Crystal record: Ag2HgSeI2 (Cmc21)

Ag2HgSeI2 was modelled from Ag2HgSI2 (Cmc21) by replacing S by Se.

VASP relaxed the cell in r2SCAN, with PBE PAW potentials (Se, Ag, I, Hg), a 450 eV cutoff, Gaussian smearing of 0.02 eV. That geometry also served for G0W0@HSE06 (VASP). A copy was also relaxed with PBEsol (VASP).

Computing times, on virtual CPUs of a shared Intel Xeon server
Method | k-points | One run
r2SCAN (VASP) | 4×4×4 | 6 min on 2 CPUs
PBEsol (VASP) | 4×4×4 | 4.8 min on 1 CPU
mBJ (VASP) | 4×4×4 | 5.7 min on 2 CPUs
HSE06 (VASP) | 2×2×2 | 2 min on 16 CPUs
G0W0@HSE06 (VASP) | 2×2×1 | 22 min on 16 CPUs
evGW@r2SCAN (VASP) | 2×2×1 | 22 min on 16 CPUs
One run is the wall time to compute the 12-atom cell from scratch, at fixed geometry with those k-points, plus any analysis of its bands, orbitals and charges, which differs between methods. Semilocal runs correct the energies, forces and stresses of HSE06 (VASP) for a coarse k-mesh, and a single run's time leaves them out.

The G0W0@HSE06 gap is rough, as its basis and k-mesh aren't fully converged. Spin-orbit coupling is left out of the properties listed below, though the crystal holds Hg and I. The formation energy's elemental references include the I2 molecule.

data_Ag2HgSeI2
_symmetry_space_group_name_H-M 'Cmc21'
_symmetry_Int_Tables_number 36
_cell_length_a 14.181
_cell_length_b 7.631
_cell_length_c 7.34
_cell_angle_alpha 90
_cell_angle_beta 90
_cell_angle_gamma 90
loop_
_atom_site_label
_atom_site_fract_x
_atom_site_fract_y
_atom_site_fract_z
Se1 0 0.721 0.408
Ag1 0.1691 0.154 0.0138
I1 0.1574 0.2044 0.4036
Hg1 0 0.5246 0.1348

At 0 K, PBEsol finds no imaginary vibration at the zone centre.

Property | Method and value
Band gap (eV) | r2SCAN gives 1.58, G0W0@HSE06 gives 2.73, PBEsol gives 0.99
Formation energy (eV/atom) | r2SCAN gives −0.377, PBEsol gives −0.301
Volume per atom (Å³) | r2SCAN gives 33.10, PBEsol gives 31.48
Bulk modulus (GPa) | r2SCAN gives 23, PBEsol gives 27

In r2SCAN the gap is direct; the valence edge is mainly I p and Ag d. evGW@r2SCAN tends to overestimate gaps. The self-consistent evGW@r2SCAN in the program VASP gives a band gap of 2.83 eV.